Relaxed structures: Zr2TiNiSi4

Biaxial strain was applied to Zr2TiNiSi4 in the (010) plane. Positive strain is tensile. Indices refer to the conventional cell of the ordered crystal (Pm). The atoms and the rest of the lattice relaxed, so that the only stress is the imposed one.

Zr2TiNiSi4 (Pm), -1% biaxial strain in the (010) plane, relaxed in PBEsol (VASP):
{"group": "Pm", "cell": {"a": 5.008, "b": 3.703, "c": 6.76, "beta": 100.32}, "sites": [["Ni", "1a", 0.7806, 0, 0.2415], ["Si", "1a", 0.1326, 0, 0.5237], ["Si", "1a", 0.3894, 0, 0.0151], ["Si", "1b", 0.7685, 0.5, 0.0124], ["Si", "1b", 0.817, 0.5, 0.4481], ["Ti", "1b", 0.1708, 0.5, 0.7865], ["Zr", "1a", 0.6499, 0, 0.6913], ["Zr", "1b", 0.2911, 0.5, 0.2815]]}

Zr2TiNiSi4 (Pm), -2% biaxial strain in the (010) plane, relaxed in PBEsol (VASP):
{"group": "Pm", "cell": {"a": 4.957, "b": 3.737, "c": 6.691, "beta": 100.32}, "sites": [["Ni", "1a", 0.7804, 0, 0.2401], ["Si", "1a", 0.1347, 0, 0.5232], ["Si", "1a", 0.3823, 0, 0.0152], ["Si", "1b", 0.7642, 0.5, 0.0132], ["Si", "1b", 0.8178, 0.5, 0.4477], ["Ti", "1b", 0.1749, 0.5, 0.7857], ["Zr", "1a", 0.6544, 0, 0.6938], ["Zr", "1b", 0.2912, 0.5, 0.2811]]}

Zr2TiNiSi4 (Pm), -3% biaxial strain in the (010) plane, relaxed in PBEsol (VASP):
{"group": "Pm", "cell": {"a": 4.907, "b": 3.774, "c": 6.623, "beta": 100.32}, "sites": [["Ni", "1a", 0.7799, 0, 0.2385], ["Si", "1a", 0.1372, 0, 0.5227], ["Si", "1a", 0.3738, 0, 0.0153], ["Si", "1b", 0.7599, 0.5, 0.014], ["Si", "1b", 0.8184, 0.5, 0.4476], ["Ti", "1b", 0.1803, 0.5, 0.7846], ["Zr", "1a", 0.6597, 0, 0.697], ["Zr", "1b", 0.2908, 0.5, 0.2804]]}

Zr2TiNiSi4 (Pm), -3% biaxial strain in the (010) plane, other dimensions held, relaxed in PBEsol (VASP):
{"group": "Pm", "cell": {"a": 4.907, "b": 3.67, "c": 6.623, "beta": 100.32}, "sites": [["Ni", "1a", 0.7817, 0, 0.2386], ["Si", "1a", 0.1362, 0, 0.5236], ["Si", "1a", 0.38, 0, 0.0151], ["Si", "1b", 0.7631, 0.5, 0.0127], ["Si", "1b", 0.8174, 0.5, 0.4479], ["Ti", "1b", 0.1745, 0.5, 0.7855], ["Zr", "1a", 0.6556, 0, 0.6951], ["Zr", "1b", 0.2914, 0.5, 0.2814]]}
